CuPtAl2 (Pmmm)

This crystal was derived from IrPtAl2 (Pmmm) by replacing Ir by Cu.

How was it computed?
We optimised the atoms and lattice with plane-wave r2SCAN in our DFT code, keeping the symmetry. For comparison we relaxed it with the hybrid HSE06 (our DFT code).

Computing times, on virtual CPUs of a shared AMD EPYC server
Method | k-points | One run
r2SCAN (our DFT code) | 12×10×6 | 35 s on 1 CPU
r2SCAN+SOC (our DFT code) | 12×10×6 | 68 s on 1 CPU
mBEEF (VASP) | 12×10×6 | not given
HSE06 (our DFT code) | 10×8×5 | 40 s on 2 CPUs
One run is the wall time to compute the 4-atom cell from scratch, at fixed geometry with those k-points, plus any analysis of its bands, orbitals and charges, which differs between methods.

The plasma energy is the unscreened one, from the bands' slopes on the Fermi surface, which was sampled on a fine grid of its own, and not on the k-mesh. It is not the plasmon's energy, which is shifted by transitions between bands. Among metals that have been measured, Drude fits to optical data mostly come within 10% of such values for simple and noble metals. They are up to about 40% lower for transition metals and their compounds, and lower still for strongly correlated ones. The mean over directions is a root mean square. Spin-orbit coupling can matter with Pt: in tests on metals with 5d elements, it lowered the plasma energy by 5% typically and 17% at most. The product ρλ of resistivity and mean free path follows from the Fermi surface alone, which was sampled on a fine grid of its own, and not on the k-mesh. It assumes one mean free path λ for all electrons, and gives neither ρ nor λ by itself. The smaller it is, the less resistivity a thin film's or wire's surfaces add. As a guide to real films it is rough: among metals that have been measured, fits to resistivity against thickness match it for some, and are larger for most, at times tenfold. The mean over directions is a harmonic one. Spin-orbit coupling can matter with Pt: in tests on W and Pt, it raised ρλ by 10 to 25%. HSE06 tends to make a metal's bands too wide and its moments too large, so a GGA is often nearer to measurement.

Where are the atoms?
The crystal is orthorhombic (Pmmm). Its primitive cell in extended XYZ format, in Å:
4
Lattice="3.1333 0 0 0 3.0192 0 0 0 5.7977" pbc="T T T"
Al 1.567 1.51 1.411
Al 1.567 1.51 4.386
Cu 0 0 0
Pt 0 0 2.899

What does the calculation predict?
Property | Method and value
Formation energy (eV/atom) | r2SCAN gives −0.626, HSE06 gives −0.683
Volume per atom (Å³) | r2SCAN gives 13.71, HSE06 gives 13.83
Drude plasma energy (mean over directions), in eV | r2SCAN gives 6.57
Resistivity times mean free path, ρλ (mean over directions), in 10⁻¹⁶ Ω m² | r2SCAN gives 10.9

It has no band gap in r2SCAN. It has none in HSE06 either.

What is known of its stability?
At 0 K, PBEsol in our DFT code finds an imaginary vibration in a supercell of 240 atoms, which may only come from too few k-points, though HSE06 finds no imaginary vibration at the zone centre.